Computed properties of MnFe3B2 (Fmm2)

The starting structure is that of Fe2B (I4/mcm), with 1/4 of the Fe replaced by Mn in one ordered arrangement.

Structure relaxed by LDA in the program GPAW. Relaxed separately: the machine-learned potential PET-OMat-S.

Computing times, on virtual CPUs of a shared server
Method | k-points | One run
LDA (GPAW) | 13×13×13 | 23 min on 8 CPUs
PET-OMat-S | n/a | under 1 s on 1 CPU
One run is the wall time to compute the 6-atom cell from scratch, at fixed geometry with those k-points, plus any analysis of its bands, orbitals and charges, which differs between methods.

The density of states is a broadened average over interpolated bands, and can be 20% or more from the value at the Fermi level itself. The formation energy's elemental references include antiferromagnetic fcc Mn. Bulk MnFe3B2 was computed with parallel spins. At its relaxed geometry under LDA, the lower of two antiparallel starts ends about 15 meV per magnetic atom higher, and no other order was tried.

data_MnFe3B2
_symmetry_space_group_name_H-M 'Fmm2'
_symmetry_Int_Tables_number 42
_cell_length_a 4.027
_cell_length_b 7.039
_cell_length_c 6.964
_cell_angle_alpha 90
_cell_angle_beta 90
_cell_angle_gamma 90
loop_
_atom_site_label
_atom_site_fract_x
_atom_site_fract_y
_atom_site_fract_z
B1 0.25 0.25 0.2511
Mn1 0 0 0.6578
Fe1 0 0 0.3391
Fe2 0 0.1615 0.0005

Property | LDA | PET-OMat-S
Formation energy (eV/atom) | −0.423 | −0.312
Spin moment per atom (μB) | 0.53 | n/a
Volume per atom (Å³) | 8.23 | 9.02
Bulk modulus (GPa) | n/a | 155
Density of states at E_F (states/eV per atom) | 1.04 | n/a

It has no band gap in LDA, and the states at the Fermi level are mainly Fe d and Mn d.

At 0 K, PET-OMat-S finds no imaginary vibration in a supercell of 48 atoms.